Relaxed structures: SnGeSeTe

Superlattices of SnGeSeTe and SnGeSTe were built with (001) interfaces. Each has n planes of Se and then n of S, and n was varied. Indices refer to the conventional cell of the ordered crystal (P4mm). Each stands free: its atoms and lattice relaxed, so the two kinds of layer share one in-plane lattice. The two pure crystals are given unstrained, in the same structure.

Sn2Ge2SeSTe2 (P4mm), 2 + 2 superlattice, unstable to distortion according to a learned potential, relaxed in PBEsol (GPAW):
{"group": "P4mm", "cell": {"a": 4.147, "c": 24.548}, "sites": [["Ge", "1b", 0.5, 0.5, 0.0114], ["Ge", "1b", 0.5, 0.5, 0.2628], ["Ge", "1b", 0.5, 0.5, 0.5099], ["Ge", "1b", 0.5, 0.5, 0.7584], ["S", "1b", 0.5, 0.5, 0.1106], ["S", "1b", 0.5, 0.5, 0.3619], ["Se", "1b", 0.5, 0.5, 0.6156], ["Se", "1b", 0.5, 0.5, 0.8642], ["Sn", "1a", 0, 0, 0.1204], ["Sn", "1a", 0, 0, 0.3706], ["Sn", "1a", 0, 0, 0.6222], ["Sn", "1a", 0, 0, 0.872], ["Te", "1a", 0, 0, 0.2445], ["Te", "1a", 0, 0, 0.4944], ["Te", "1a", 0, 0, 0.7445], ["Te", "1a", 0, 0, 0.9947]]}
